Relaxed structures: LiZrSe2

The outermost plane of Se on both faces of a (11-20) film of LiZrSe2 was replaced by S or Te. The film has 24 atoms in its cell. They relaxed, at the in-plane lattice that an earlier step gave it.

A (11-20) film of LiZrSe2, about 11 Å thick, relaxed in PBEsol:
24
Lattice="6.6133 0 0 0 6.3697 0 0 0 22.1939" pbc="T T F"
Se 4.746 1.219 6.296
Se 1.867 5.151 6.296
Li 0 3.185 6.758
Zr 3.307 3.185 7.043
Li 0 0 7.751
Zr 3.307 0 8.454
Se 1.522 2.027 8.466
Se 5.091 4.343 8.466
Se 5.022 1.082 10.134
Se 1.591 5.288 10.134
Li 0 3.185 10.324
Zr 3.307 3.185 10.272
Li 0 0 11.87
Zr 3.307 0 11.922
Se 1.591 2.103 12.06
Se 5.022 4.267 12.06
Se 5.091 1.158 13.728
Zr 3.307 3.185 13.74
Se 1.522 5.211 13.728
Li 0 3.185 14.443
Zr 3.307 0 15.151
Li 0 0 15.436
Se 1.867 1.966 15.898
Se 4.746 4.404 15.898

A (11-20) film of LiZrSe2, about 11 Å thick, with S for the outermost Se, relaxed in PBEsol:
24
Lattice="6.6133 0 0 0 6.3697 0 0 0 22.6057" pbc="T T F"
S 4.703 1.276 6.667
S 1.91 5.093 6.667
Li 0 3.185 7.007
Zr 3.307 3.185 7.283
Li 0 0 7.788
Zr 3.307 0 8.593
Se 1.496 2.008 8.672
Se 5.117 4.362 8.672
Se 5.001 1.074 10.335
Se 1.613 5.295 10.335
Zr 3.307 3.185 10.46
Li 0 3.185 10.551
Li 0 0 12.055
Zr 3.307 0 12.146
Se 1.613 2.111 12.271
Se 5.001 4.259 12.271
Se 5.117 1.177 13.934
Se 1.496 5.193 13.934
Zr 3.307 3.185 14.013
Li 0 3.185 14.818
Zr 3.307 0 15.323
Li 0 0 15.599
S 1.91 1.909 15.939
S 4.703 4.461 15.939

A (11-20) film of LiZrSe2, about 11 Å thick, with Te for the outermost Se, relaxed in PBEsol:
24
Lattice="6.6133 0 0 0 6.3697 0 0 0 22.6057" pbc="T T F"
Te 4.828 1.117 6.247
Te 1.785 5.253 6.247
Li 0 3.185 6.944
Zr 3.307 3.185 7.196
Li 0 0 8.213
Zr 3.307 0 8.693
Se 1.552 2.049 8.664
Se 5.061 4.321 8.664
Se 5.036 1.087 10.344
Se 1.577 5.283 10.344
Li 0 3.185 10.508
Zr 3.307 3.185 10.49
Li 0 0 12.098
Zr 3.307 0 12.116
Se 1.577 2.098 12.262
Se 5.036 4.272 12.262
Se 5.061 1.136 13.942
Zr 3.307 3.185 13.913
Se 1.552 5.234 13.942
Li 0 3.185 14.393
Zr 3.307 0 15.409
Li 0 0 15.661
Te 1.785 2.068 16.359
Te 4.828 4.302 16.359
